Relaxed structures: Sn3SiGe4

In Sn3SiGe4, every Sn atom was replaced by Ti, Ta or Pb. Each began in the structure of Sn3SiGe4, and the atoms and the lattice relaxed within its symmetry.

Sn3SiGe4 (Amm2), relaxed in vdW-DF-cx (VASP):
{"group": "Amm2", "cell": {"a": 4.249, "b": 8.512, "c": 12.086}, "sites": [["Ge", "2b", 0.5, 0, 0.1337], ["Ge", "2b", 0.5, 0, 0.6214], ["Ge", "4e", 0.5, 0.2497, 0.7419], ["Si", "2a", 0, 0, 0.5086], ["Sn", "2a", 0, 0, 0.0075], ["Sn", "4d", 0, 0.2384, 0.3725]]}

Sn3SiGe4 (Amm2), relaxed in N12 (VASP):
{"group": "Amm2", "cell": {"a": 4.219, "b": 8.447, "c": 12.003}, "sites": [["Ge", "2b", 0.5, 0, 0.1341], ["Ge", "2b", 0.5, 0, 0.6209], ["Ge", "4e", 0.5, 0.2497, 0.2416], ["Si", "2a", 0, 0, 0.5084], ["Sn", "2a", 0, 0, 0.0082], ["Sn", "4d", 0, 0.2376, 0.3726]]}

Sn3SiGe4 (Amm2), relaxed in TM (VASP):
{"group": "Amm2", "cell": {"a": 4.178, "b": 8.446, "c": 11.912}, "sites": [["Ge", "2b", 0.5, 0, 0.1352], ["Ge", "2b", 0.5, 0, 0.6227], ["Ge", "4e", 0.5, 0.25, 0.7399], ["Si", "2a", 0, 0, 0.5097], ["Sn", "2a", 0, 0, 0.0075], ["Sn", "4d", 0, 0.2373, 0.3725]]}

Sn3SiGe4 (Amm2), relaxed in r2SCAN+rVV10+SOC (our DFT code):
{"group": "Amm2", "cell": {"a": 4.213, "b": 8.428, "c": 11.979}, "sites": [["Ge", "2b", 0.5, 0, 0.1339], ["Ge", "2b", 0.5, 0, 0.6219], ["Ge", "4e", 0.5, 0.2498, 0.2417], ["Si", "2a", 0, 0, 0.5085], ["Sn", "2a", 0, 0, 0.0083], ["Sn", "4d", 0, 0.2388, 0.372]]}

Pb3SiGe4 (Amm2), relaxed in vdW-DF-cx (VASP):
{"group": "Amm2", "cell": {"a": 4.325, "b": 8.676, "c": 12.552}, "sites": [["Ge", "2b", 0.5, 0, 0.1379], ["Ge", "2b", 0.5, 0, 0.6211], ["Ge", "4e", 0.5, 0.2493, 0.7379], ["Pb", "2a", 0, 0, 0.0093], ["Pb", "4d", 0, 0.2348, 0.3712], ["Si", "2a", 0, 0, 0.5134]]}

Pb3SiGe4 (Amm2), relaxed in N12 (VASP):
{"group": "Amm2", "cell": {"a": 4.306, "b": 8.631, "c": 12.505}, "sites": [["Ge", "2b", 0.5, 0, 0.1386], ["Ge", "2b", 0.5, 0, 0.6202], ["Ge", "4e", 0.5, 0.2497, 0.2375], ["Pb", "2a", 0, 0, 0.0109], ["Pb", "4d", 0, 0.2328, 0.371], ["Si", "2a", 0, 0, 0.5132]]}

Pb3SiGe4 (Amm2), relaxed in r2SCAN+rVV10+SOC (our DFT code):
{"group": "Amm2", "cell": {"a": 4.294, "b": 8.561, "c": 12.38}, "sites": [["Ge", "2b", 0.5, 0, 0.1381], ["Ge", "2b", 0.5, 0, 0.6209], ["Ge", "4e", 0.5, 0.2491, 0.7383], ["Pb", "2a", 0, 0, 0.0111], ["Pb", "4d", 0, 0.2349, 0.3705], ["Si", "2a", 0, 0, 0.5124]]}

Pb3SiGe4 (Amm2), relaxed in HSE06 (our DFT code):
{"group": "Amm2", "cell": {"a": 4.323, "b": 8.611, "c": 12.417}, "sites": [["Ge", "2b", 0.5, 0, 0.1373], ["Ge", "2b", 0.5, 0, 0.6208], ["Ge", "4e", 0.5, 0.2497, 0.7388], ["Pb", "2a", 0, 0, 0.0108], ["Pb", "4d", 0, 0.235, 0.3707], ["Si", "2a", 0, 0, 0.512]]}

Ti3SiGe4 (Amm2), held on the lattice of Sn3SiGe4, relaxed in r2SCAN (our DFT code):
{"group": "Amm2", "cell": {"a": 4.231, "b": 8.464, "c": 12.031}, "sites": [["Ge", "2b", 0.5, 0, 0.3309], ["Ge", "2b", 0.5, 0, 0.6062], ["Ge", "4e", 0.5, 0.2013, 0.1616], ["Si", "2a", 0, 0, 0.4944], ["Ti", "2a", 0, 0, 0.1271], ["Ti", "4d", 0, 0.1678, 0.3091]]}

Ti3SiGe4 (Amm2), held on the lattice of Sn3SiGe4, relaxed in PBEsol (our DFT code):
{"group": "Amm2", "cell": {"a": 4.222, "b": 8.447, "c": 12.004}, "sites": [["Ge", "2b", 0.5, 0, 0.3356], ["Ge", "2b", 0.5, 0, 0.6069], ["Ge", "4e", 0.5, 0.1991, 0.1614], ["Si", "2a", 0, 0, 0.494], ["Ti", "2a", 0, 0, 0.1264], ["Ti", "4d", 0, 0.1669, 0.3071]]}

Ti3SiGe4 (Amm2), held on the lattice of Sn3SiGe4, relaxed in N12 (VASP):
{"group": "Amm2", "cell": {"a": 4.219, "b": 8.446, "c": 12.003}, "sites": [["Ge", "2b", 0.5, 0, 0.3384], ["Ge", "2b", 0.5, 0, 0.5986], ["Ge", "4e", 0.5, 0.1981, 0.1649], ["Si", "2a", 0, 0, 0.4877], ["Ti", "2a", 0, 0, 0.1297], ["Ti", "4d", 0, 0.1706, 0.3079]]}
